Tetragonal MoRuRhAl from first principles

MoRuRhAl was modelled from NbRuRhAl (P4mm; itself made from RuAl by substitution) by replacing Nb by Mo.

Our DFT code relaxed the cell in r2SCAN, with our DFT code's soft PAW datasets, plane waves to 500 eV, Gaussian smearing of 0.1 eV. A copy was also relaxed with PBEsol (our DFT code).

Computing times, on virtual CPUs of a shared Intel Xeon (Granite Rapids) server
Method | k-points | One run
r2SCAN (our DFT code) | 12×12×6 | 72 s on 1 CPU
PBEsol (our DFT code) | 12×12×6 | 36 s on 1 CPU
r2SCAN+rVV10 (VASP) | 12×12×6 | not given
One run is the wall time to compute the 4-atom cell from scratch, at fixed geometry with those k-points, plus any analysis of its bands, orbitals and charges, which differs between methods.

The plasma energy is the unscreened one, from the bands' slopes on the Fermi surface, which was sampled on a fine grid of its own, and not on the k-mesh. It is not the plasmon's energy, which is shifted by transitions between bands. Among metals that have been measured, Drude fits to optical data mostly come within 10% of such values for simple and noble metals. They are up to about 40% lower for transition metals and their compounds, and lower still for strongly correlated ones. The mean over directions is a root mean square. The product ρλ of resistivity and mean free path follows from the Fermi surface alone, which was sampled on a fine grid of its own, and not on the k-mesh. It assumes one mean free path λ for all electrons, and gives neither ρ nor λ by itself. The smaller it is, the less resistivity a thin film's or wire's surfaces add. As a guide to real films it is rough: among metals that have been measured, fits to resistivity against thickness match it for some, and are larger for most, at times tenfold. The mean over directions is a harmonic one.

Tetragonal, P4mm (No. 99), with a = 2.864 Å, c = 6.779 Å
Al 1a (0, 0, 0.998)
Mo 1a (0, 0, 0.507)
Ru 1b (1/2, 1/2, 0.764)
Rh 1b (1/2, 1/2, 0.230)

Property | r2SCAN | PBEsol
Formation energy (eV/atom) | −0.504 | −0.469
Volume per atom (Å³) | 13.90 | 13.74
Drude plasma energy (mean over directions), in eV | 5.93 | 5.93
Resistivity times mean free path, ρλ (mean over directions), in 10⁻¹⁶ Ω m² | 7.97 | 7.86

It has no band gap in r2SCAN, and the states at the Fermi level are mainly Mo d, Ru d and Rh d.

At 0 K, PBEsol finds an imaginary vibration in a supercell of 72 atoms, which may only come from too few k-points.